Monoclinic Ag2HgPbS2Te2 from first principles

This crystal was modelled from Ag2HgSnS2Te2 (C2) by replacing Sn by Pb.

Method
VASP relaxed the cell in r2SCAN, with PBE PAW potentials (S, Ag, Te, Hg, Pb_d), a 450 eV cutoff, Gaussian smearing of 0.1 eV. That geometry also served for LDA (GPAW). A copy was also relaxed with PBEsol (VASP) and the machine-learned potential PET-MAD-S 1.6.

Computing times, on virtual CPUs of a shared Intel Xeon server
Method | k-points | One run
r2SCAN (VASP) | 7×7×7 | not given
r2SCAN (GPAW) | 7×7×7 | 15 min on 8 CPUs
PBEsol (VASP) | 7×7×7 | not given
LDA (GPAW) | 7×7×7 | 7.4 min on 4 CPUs
TPSS (VASP) | 7×7×7 | not given
TASK (VASP) | 7×7×7 | not given
PET-MAD-S 1.6 | n/a | 1 s on 1 CPU
One run is the wall time to compute the 8-atom cell from scratch, at fixed geometry with those k-points, plus any analysis of its bands, orbitals and charges, which differs between methods.

The formation energy's elemental references include the S8 molecule. The density of states is a broadened average over interpolated bands, and can be 20% or more from the value at the Fermi level itself.

Structure
Monoclinic, C2 (No. 5), with a = 13.813 Å, b = 6.152 Å, c = 6.218 Å, β = 115.9°
S 4c (0.1224, 0.258, 0.365)
Ag 4c (0.2520, 0.493, 0.694)
Pb 2b (0, 0.034, 1/2)
Te 4c (0.3582, 0.255, 0.116)
Hg 2a (0, 0.504, 0)

Stability
At 0 K, PET-MAD-S 1.6 finds no imaginary vibration in a supercell of 64 atoms.

Properties
Method | Formation energy (eV/atom) | Volume per atom (Å³) | Bulk modulus (GPa) | Density of states at E_F (states/eV per atom)
r2SCAN | −0.155 | 29.70 | n/a | 0.16
PBEsol | −0.076 | 28.77 | n/a | 0.25
PET-MAD-S 1.6 | −0.162 | 29.69 | 42 | n/a
LDA | n/a | n/a | n/a | 0.24

It has no band gap in r2SCAN, and the states at the Fermi level are mainly Te p, Ag d and S p.